Relaxed structures: Sb

The outermost plane of Sb on both faces of a (0001) film of Sb was replaced by As, Sn or Bi. The film has 4 atoms in its cell. They relaxed, at the in-plane lattice that an earlier step gave it.

A (0001) film of Sb, about 7 Å thick, relaxed in PBEsol (VASP):
4
Lattice="4.3268 0 0 -2.1634 3.7471 0 0 0 18.2177" pbc="T T F"
Sb 0 0 6.499
Sb 0 2.498 8.013
Sb 2.163 1.249 10.205
Sb 0 0 11.719

A (0001) film of Sb, about 7 Å thick, with As for the outermost Sb, relaxed in PBEsol (VASP):
4
Lattice="4.3268 0 0 -2.1634 3.7471 0 0 0 18.2205" pbc="T T F"
As 0 0 6.713
Sb 0 2.498 8.003
Sb 2.163 1.249 10.217
As 0 0 11.508

A (0001) film of Sb, about 7 Å thick, with Sn for the outermost Sb, relaxed in PBEsol (VASP):
4
Lattice="4.3268 0 0 -2.1634 3.7471 0 0 0 18.2205" pbc="T T F"
Sn 0 0 6.507
Sb 0 2.498 7.938
Sb 2.163 1.249 10.283
Sn 0 0 11.713

A (0001) film of Sb, about 7 Å thick, with Bi for the outermost Sb, relaxed in PBEsol (VASP):
4
Lattice="4.3268 0 0 -2.1634 3.7471 0 0 0 18.2205" pbc="T T F"
Bi 0 0 6.432
Sb 0 2.498 8.032
Sb 2.163 1.249 10.189
Bi 0 0 11.789
